Relaxed structures: Sr2Mg4Sn3Bi

One point defect at a time was put into Sr2Mg4Sn3Bi: Sr vacancy; Sn vacancy (5-fold site). The perfect cell has 30 atoms. Its lattice was held, and the atoms relaxed.

A neutral Sr vacancy in Sr2Mg4Sn3Bi (P-4m2), 30-atom cell, relaxed in r2SCAN:
29
Lattice="-4.9051 4.9051 0 -4.9051 -9.8102 0 0 0 11.9556" pbc="T T T"
Mg -4.925 -9.746 0.079
Mg -7.3 -7.373 0.079
Mg -4.885 -4.969 0.079
Mg -7.415 -2.437 0.079
Sn -7.358 -4.905 1.55
Sn -2.522 -0.061 1.583
Sn -7.288 0.061 1.583
Sr -4.854 -2.437 2.945
Sr -4.956 2.437 2.945
Mg -2.589 -5.11 4.292
Mg -7.358 -4.905 4.26
Mg -2.316 0.205 4.292
Sn -2.453 -2.453 5.866
Bi -4.905 0 5.921
Bi -9.767 -4.932 6.01
Bi -4.948 -4.878 6.01
Sn -7.306 -2.503 6.041
Sn -2.504 2.503 6.041
Mg -4.905 -7.358 7.59
Mg -4.823 -2.427 7.628
Mg -4.987 2.427 7.628
Sr -7.358 -4.905 9.04
Sr -7.379 -0.062 8.996
Sr -2.432 0.062 8.996
Sn -4.905 -7.358 10.319
Sn -4.933 -2.488 10.358
Sn -4.877 2.488 10.358
Mg -2.453 -2.453 11.912
Mg -4.905 0 11.91

A neutral Sr vacancy in Sr2Mg4Sn3Bi (P-4m2), 30-atom cell, relaxed in PBEsol:
29
Lattice="-4.8606 4.8606 0 -4.8606 -9.7212 0 0 0 11.9263" pbc="T T T"
Mg -4.884 -9.66 0.08
Mg -7.238 -7.309 0.079
Mg -4.837 -4.921 0.08
Mg -7.344 -2.413 0.079
Sn -7.291 -4.861 1.556
Sn -2.509 -0.07 1.58
Sn -7.212 0.07 1.58
Sr -4.801 -2.416 2.93
Sr -4.92 2.416 2.93
Mg -2.575 -5.098 4.266
Mg -7.291 -4.861 4.255
Mg -2.285 0.237 4.266
Sn -2.43 -2.43 5.813
Bi -4.861 0 5.889
Bi -9.684 -4.889 6.007
Bi -4.898 -4.832 6.007
Sn -7.23 -2.485 6.052
Sn -2.491 2.485 6.052
Mg -4.861 -7.291 7.591
Mg -4.744 -2.393 7.621
Mg -4.977 2.393 7.621
Sr -7.291 -4.861 9.012
Sr -7.313 -0.076 8.977
Sr -2.408 0.076 8.977
Sn -4.861 -7.291 10.298
Sn -4.897 -2.476 10.33
Sn -4.824 2.476 10.33
Mg -2.43 -2.43 11.867
Mg -4.861 0 11.864

A neutral Sn vacancy (5-fold site) in Sr2Mg4Sn3Bi (P-4m2), 30-atom cell, relaxed in r2SCAN:
29
Lattice="-4.9051 4.9051 0 -4.9051 -9.8102 0 0 0 11.9556" pbc="T T T"
Sn -7.358 -4.905 1.514
Sn -2.486 -4.938 1.554
Sn -2.419 0.033 1.554
Sr -4.905 -7.358 2.939
Sr -4.903 -2.461 2.996
Sr -4.907 2.461 2.996
Mg -7.358 -4.905 4.329
Mg -2.535 -4.961 4.351
Mg -2.37 0.056 4.351
Sn -2.453 -2.453 5.845
Bi -4.905 0 5.844
Sn -7.219 -7.318 6.035
Sn -7.496 -2.492 6.035
Bi -4.863 -9.554 6.065
Bi -4.947 -5.162 6.065
Mg -4.926 -2.517 7.4
Mg -4.884 2.517 7.4
Sr -7.358 -4.905 8.802
Sr -2.546 -0.073 8.76
Sr -7.264 0.073 8.76
Mg -4.905 -7.358 9.892
Sn -4.88 -2.423 10.192
Sn -4.93 2.423 10.192
Mg -4.899 -4.881 11.798
Mg -7.335 -2.449 11.802
Mg -2.475 2.449 11.802
Mg -4.911 4.881 11.798
Mg -2.453 -2.453 11.896
Mg -4.905 0 11.902

A neutral Sn vacancy (5-fold site) in Sr2Mg4Sn3Bi (P-4m2), 30-atom cell, relaxed in PBEsol:
29
Lattice="-4.8606 4.8606 0 -4.8606 -9.7212 0 0 0 11.9263" pbc="T T T"
Sn -7.291 -4.861 1.523
Sn -2.476 -4.908 1.551
Sn -2.384 0.047 1.551
Sr -4.861 -7.291 2.934
Sr -4.866 -2.444 2.956
Sr -4.855 2.444 2.956
Mg -7.291 -4.861 4.334
Mg -2.524 -4.927 4.33
Mg -2.337 0.066 4.33
Sn -2.43 -2.43 5.831
Bi -4.861 0 5.837
Bi -4.83 -9.459 6.099
Sn -7.162 -7.26 6.064
Bi -4.891 -5.123 6.099
Sn -7.42 -2.462 6.064
Mg -4.867 -2.491 7.423
Mg -4.854 2.491 7.423
Sr -7.291 -4.861 8.783
Sr -2.542 -0.086 8.761
Sr -7.179 0.086 8.761
Mg -4.861 -7.291 9.618
Sn -4.849 -2.414 10.194
Sn -4.872 2.414 10.194
Mg -4.855 -9.681 11.743
Mg -7.247 -7.282 11.745
Mg -4.866 -4.901 11.743
Mg -7.335 -2.439 11.745
Mg -2.43 -2.43 11.884
Mg -4.861 0 11.89
